Relaxed structures: NaInAsH

In NaInAsH, every As atom was replaced by P, Sb or Bi. Each began in the structure of NaInAsH, and the atoms and the lattice relaxed within its symmetry.

NaInAsH (P63mc), relaxed in HSE06 (VASP):
{"group": "P6_3mc", "cell": {"a": 4.224, "c": 11.144}, "sites": [["As", "2b", "1/3", "2/3", 0.3196], ["H", "2a", 0, 0, 0.0676], ["In", "2a", 0, 0, 0.2308], ["Na", "2b", "1/3", "2/3", 0.9959]]}

NaInAsH (P63mc), relaxed in PBEsol (Quantum ESPRESSO):
{"group": "P6_3mc", "cell": {"a": 4.216, "c": 10.876}, "sites": [["As", "2b", "1/3", "2/3", 0.3222], ["H", "2a", 0, 0, 0.0624], ["In", "2a", 0, 0, 0.23], ["Na", "2b", "1/3", "2/3", 0.9993]]}

NaInAsH (P63mc), relaxed in LDA (VASP):
{"group": "P6_3mc", "cell": {"a": 4.179, "c": 10.539}, "sites": [["As", "2b", "1/3", "2/3", 0.3247], ["H", "2a", 0, 0, 0.0583], ["In", "2a", 0, 0, 0.2298], ["Na", "2b", "1/3", "2/3", 0.0012]]}

NaInPH (P63mc), relaxed in PBEsol (Quantum ESPRESSO) (doubtful: two programs disagree under PBEsol):
{"group": "P6_3mc", "cell": {"a": 4.082, "c": 10.948}, "sites": [["H", "2a", 0, 0, 0.067], ["In", "2a", 0, 0, 0.2337], ["Na", "2b", "1/3", "2/3", 0.9928], ["P", "2b", "1/3", "2/3", 0.3204]]}

NaInPH (P63mc), relaxed in r2SCAN (VASP) (doubtful: two programs disagree under PBEsol):
{"group": "P6_3mc", "cell": {"a": 4.101, "c": 10.997}, "sites": [["H", "2a", 0, 0, 0.0685], ["In", "2a", 0, 0, 0.2341], ["Na", "2b", "1/3", "2/3", 0.9923], ["P", "2b", "1/3", "2/3", 0.3191]]}

NaInSbH (P63mc), relaxed in PBEsol (Quantum ESPRESSO):
{"group": "P6_3mc", "cell": {"a": 4.5, "c": 11.037}, "sites": [["H", "2a", 0, 0, 0.059], ["In", "2a", 0, 0, 0.2233], ["Na", "2b", "1/3", "2/3", 0.0093], ["Sb", "2b", "1/3", "2/3", 0.3223]]}

NaInSbH (P63mc), relaxed in r2SCAN (VASP):
{"group": "P6_3mc", "cell": {"a": 4.525, "c": 11.194}, "sites": [["H", "2a", 0, 0, 0.0622], ["In", "2a", 0, 0, 0.2236], ["Na", "2b", "1/3", "2/3", 0.0078], ["Sb", "2b", "1/3", "2/3", 0.3203]]}

NaInBiH (P63mc), relaxed in PBEsol (Quantum ESPRESSO):
{"group": "P6_3mc", "cell": {"a": 4.612, "c": 11.029}, "sites": [["Bi", "2b", "1/3", "2/3", 0.325], ["H", "2a", 0, 0, 0.0547], ["In", "2a", 0, 0, 0.2198], ["Na", "2b", "1/3", "2/3", 0.0144]]}

NaInBiH (P63mc), relaxed in r2SCAN (VASP):
{"group": "P6_3mc", "cell": {"a": 4.63, "c": 11.188}, "sites": [["Bi", "2b", "1/3", "2/3", 0.3232], ["H", "2a", 0, 0, 0.0585], ["In", "2a", 0, 0, 0.2204], ["Na", "2b", "1/3", "2/3", 0.0118]]}

NaInBiH (P63mc), relaxed in LDA (VASP):
{"group": "P6_3mc", "cell": {"a": 4.561, "c": 10.664}, "sites": [["Bi", "2b", "1/3", "2/3", 0.3286], ["H", "2a", 0, 0, 0.0508], ["In", "2a", 0, 0, 0.22], ["Na", "2b", "1/3", "2/3", 0.0144]]}

NaInSbH (P63mc), held on the lattice of NaInAsH, relaxed in HSE06 (VASP):
{"group": "P6_3mc", "cell": {"a": 4.224, "c": 11.14}, "sites": [["H", "2a", 0, 0, 0.0578], ["In", "2a", 0, 0, 0.2186], ["Na", "2b", "1/3", "2/3", 0.0103], ["Sb", "2b", "1/3", "2/3", 0.3272]]}

NaInSbH (P63mc), held on the lattice of NaInAsH, relaxed in PBEsol (Quantum ESPRESSO):
{"group": "P6_3mc", "cell": {"a": 4.216, "c": 10.877}, "sites": [["H", "2a", 0, 0, 0.0527], ["In", "2a", 0, 0, 0.2179], ["Na", "2b", "1/3", "2/3", 0.0131], ["Sb", "2b", "1/3", "2/3", 0.3302]]}

NaInSbH (P63mc), held on the lattice of NaInAsH, relaxed in r2SCAN (VASP):
{"group": "P6_3mc", "cell": {"a": 4.228, "c": 10.995}, "sites": [["H", "2a", 0, 0, 0.0557], ["In", "2a", 0, 0, 0.2182], ["Na", "2b", "1/3", "2/3", 0.0115], ["Sb", "2b", "1/3", "2/3", 0.3286]]}
